Crystal record: Rb3Br2Cl (Cmcm)

This crystal was derived from CsI (P63/mmc) by replacing I by Cl, then replacing 66.7% of the Cl by Br in an ordered pattern, then replacing Cs by Rb.

Structure relaxed by r2SCAN in our DFT code. Also run on that structure: the hybrid HSE06 (VASP). Relaxed separately: PBEsol (our DFT code).

Computing times, on virtual CPUs of a shared AMD EPYC server
Method | k-points | One run
r2SCAN (our DFT code) | 4×4×3 | 71 s on 1 CPU
PBEsol (our DFT code) | 4×4×3 | 34 s on 1 CPU
r2SCAN+D3(BJ) (GPAW) | 4×4×3 | not given
TASK (GPAW) | 4×4×3 | not given
HSE06 (VASP) | 2×2×2 | not given
DD-r2SCANH (VASP) | 2×2×2 | not given
One run is the wall time to compute the 12-atom cell from scratch, at fixed geometry with those k-points, plus any analysis of its bands, orbitals and charges, which differs between methods. One run of DD-r2SCANH (VASP) leaves out the run for its permittivity.

The formation energy's elemental references include the Br2 molecule.

data_Rb3Br2Cl
_symmetry_space_group_name_H-M 'Cmcm'
_symmetry_Int_Tables_number 63
_cell_length_a 14.14
_cell_length_b 8.14
_cell_length_c 8.277
_cell_angle_alpha 90
_cell_angle_beta 90
_cell_angle_gamma 90
loop_
_atom_site_label
_atom_site_fract_x
_atom_site_fract_y
_atom_site_fract_z
Br1 0.1688 0.1642 0.25
Cl1 0 0.6689 0.25
Rb1 0.3414 0 0
Rb2 0 0 0

Rb has 4 Br at 3.43 to 3.47 and 2 Cl at 3.35 to 3.40 Å.

At 0 K, r2SCAN finds no imaginary vibration at the zone centre.

Property | Method and value
Band gap (eV) | r2SCAN gives 4.95, HSE06 gives 5.54, PBEsol gives 4.29
Formation energy (eV/atom) | r2SCAN gives −2.103, PBEsol gives −1.876
Volume per atom (Å³) | r2SCAN gives 39.70, PBEsol gives 38.35
Mean static permittivity | r2SCAN gives 5.0, PBEsol gives 5.5
Bulk modulus (GPa) | PBEsol gives 14
Harmonic-mean electron mass (m_e) | r2SCAN gives 0.402, PBEsol gives 0.382

In r2SCAN the gap is direct; the valence edge is mainly Br p. TASK in the program GPAW disagrees on the band gap, giving 7.73 eV. The hybrid DD-r2SCANH in the program VASP disagrees on the band gap, giving 7.67 eV.